Relaxed structures: Na2PbSe2

In Na2PbSe2, every Na atom was replaced by Li or K. Each began in the structure of Na2PbSe2, and the atoms and the lattice relaxed within its symmetry.

Na2PbSe2 (P-3m1), relaxed in PBEsol (VASP):
{"group": "P-3m1", "cell": {"a": 4.6, "c": 7.308}, "sites": [["Na", "2d", "1/3", "2/3", 0.362], ["Pb", "1a", 0, 0, 0], ["Se", "2d", "1/3", "2/3", 0.772]]}

Na2PbSe2 (P-3m1), relaxed in r2SCAN (VASP):
{"group": "P-3m1", "cell": {"a": 4.623, "c": 7.371}, "sites": [["Na", "2d", "1/3", "2/3", 0.3614], ["Pb", "1a", 0, 0, 0], ["Se", "2d", "1/3", "2/3", 0.7676]]}

Li2PbSe2 (P-3m1), relaxed in PBEsol (VASP):
{"group": "P-3m1", "cell": {"a": 4.273, "c": 7.045}, "sites": [["Li", "2d", "1/3", "2/3", 0.3727], ["Pb", "1a", 0, 0, 0], ["Se", "2d", "1/3", "2/3", 0.7397]]}

Li2PbSe2 (P-3m1), relaxed in r2SCAN (VASP):
{"group": "P-3m1", "cell": {"a": 4.302, "c": 7.128}, "sites": [["Li", "2d", "1/3", "2/3", 0.3747], ["Pb", "1a", 0, 0, 0], ["Se", "2d", "1/3", "2/3", 0.7383]]}

K2PbSe2 (P-3m1), unstable to distortion according to a learned potential, relaxed in PBEsol (VASP) (doubtful: two programs disagree under PBEsol):
{"group": "P-3m1", "cell": {"a": 4.974, "c": 7.489}, "sites": [["K", "2d", "1/3", "2/3", 0.3447], ["Pb", "1a", 0, 0, 0], ["Se", "2d", "1/3", "2/3", 0.8077]]}

K2PbSe2 (P-3m1), unstable to distortion according to a learned potential, relaxed in r2SCAN (VASP) (doubtful: two programs disagree under PBEsol):
{"group": "P-3m1", "cell": {"a": 4.992, "c": 7.681}, "sites": [["K", "2d", "1/3", "2/3", 0.3493], ["Pb", "1a", 0, 0, 0], ["Se", "2d", "1/3", "2/3", 0.8035]]}
